Relaxed structures: SnZnTe2

In SnZnTe2, every Zn atom was replaced by Mg or Cd. Each began in the structure of SnZnTe2, and the atoms and the lattice relaxed within its symmetry.

SnZnTe2 (R-3m), unstable to distortion according to a learned potential, relaxed in PBEsol (VASP):
{"group": "R-3m", "cell": {"a": 4.198, "c": 20.818}, "sites": [["Sn", "3a", 0, 0, 0], ["Te", "6c", 0, 0, 0.2407], ["Zn", "3b", 0, 0, 0.5]]}

SnCdTe2 (R-3m), held on the lattice of SnZnTe2, relaxed in PBEsol (VASP):
{"group": "R-3m", "cell": {"a": 4.198, "c": 20.818}, "sites": [["Cd", "3b", 0, 0, 0.5], ["Sn", "3a", 0, 0, 0], ["Te", "6c", 0, 0, 0.2462]]}
